Relaxed structures: CaCoSb2

In CaCoSb2, one Co atom in 8 was replaced by Mn or Au. All runs used one cell of 32 atoms, in which the atoms and the lattice relaxed.

CaCoSb2 (P4/nmm), spin-polarized, relaxed in r2SCAN:
{"group": "P4/nmm", "origin": 2, "cell": {"a": 4.331, "c": 10.007}, "sites": [["Ca", "2c", 0.25, 0.25, 0.2441], ["Co", "2a", 0.25, 0.75, 0], ["Sb", "2b", 0.25, 0.75, 0.5], ["Sb", "2c", 0.25, 0.25, 0.8738]]}

Mn substituting for Co in CaCoSb2 (P4/nmm), 1 in 8, spin-polarized, relaxed in r2SCAN:
{"group": "I-4m2", "cell": {"a": 8.669, "c": 20.349}, "sites": [["Ca", "8i", 0, 0.2474, 0.3751], ["Ca", "8i", 0, 0.2554, 0.8751], ["Co", "2b", 0, 0, 0.5], ["Co", "4f", 0, 0.5, 0.0016], ["Co", "8g", 0.2436, 0.2436, 0], ["Mn", "2a", 0, 0, 0], ["Sb", "2c", 0, 0.5, 0.25], ["Sb", "2d", 0, 0.5, 0.75], ["Sb", "4e", 0, 0, 0.2484], ["Sb", "8h", 0.2498, 0.2502, 0.75], ["Sb", "8i", 0, 0.2504, 0.5625], ["Sb", "8i", 0, 0.259, 0.0714]]}

Mn substituting for Co in CaCoSb2 (P4/nmm), 1 in 8, spin-polarized, relaxed in PBEsol:
{"group": "I-4m2", "cell": {"a": 8.522, "c": 19.754}, "sites": [["Ca", "8i", 0, 0.247, 0.3776], ["Ca", "8i", 0, 0.2529, 0.8771], ["Co", "2b", 0, 0, 0.5], ["Co", "4f", 0, 0.5, 0.0009], ["Co", "8g", 0.2444, 0.2444, 0], ["Mn", "2a", 0, 0, 0], ["Sb", "2c", 0, 0.5, 0.25], ["Sb", "2d", 0, 0.5, 0.75], ["Sb", "4e", 0, 0, 0.2496], ["Sb", "8h", 0.25, 0.25, 0.25], ["Sb", "8i", 0, 0.2504, 0.5643], ["Sb", "8i", 0, 0.2557, 0.0707]]}

Au substituting for Co in CaCoSb2 (P4/nmm), 1 in 8, spin-polarized, relaxed in r2SCAN:
{"group": "I-4m2", "cell": {"a": 8.69, "c": 20.163}, "sites": [["Au", "2a", 0, 0, 0], ["Ca", "8i", 0, 0.2404, 0.3757], ["Ca", "8i", 0, 0.2511, 0.8771], ["Co", "2b", 0, 0, 0.5], ["Co", "4f", 0, 0.5, 0.5019], ["Co", "8g", 0.245, 0.245, 0], ["Sb", "2c", 0, 0.5, 0.25], ["Sb", "2d", 0, 0.5, 0.75], ["Sb", "4e", 0, 0, 0.2469], ["Sb", "8h", 0.2493, 0.2507, 0.75], ["Sb", "8i", 0, 0.2502, 0.5623], ["Sb", "8i", 0, 0.2693, 0.0709]]}

Au substituting for Co in CaCoSb2 (P4/nmm), 1 in 8, spin-polarized, relaxed in PBEsol:
{"group": "I-4m2", "cell": {"a": 8.564, "c": 19.67}, "sites": [["Au", "2a", 0, 0, 0], ["Ca", "8i", 0, 0.2394, 0.3768], ["Ca", "8i", 0, 0.2511, 0.8779], ["Co", "2b", 0, 0, 0.5], ["Co", "4f", 0, 0.5, 0.0003], ["Co", "8g", 0.2454, 0.2454, 0], ["Sb", "2c", 0, 0.5, 0.25], ["Sb", "2d", 0, 0.5, 0.75], ["Sb", "4e", 0, 0, 0.2475], ["Sb", "8h", 0.2494, 0.2506, 0.75], ["Sb", "8i", 0, 0.2511, 0.5646], ["Sb", "8i", 0, 0.2681, 0.0745]]}
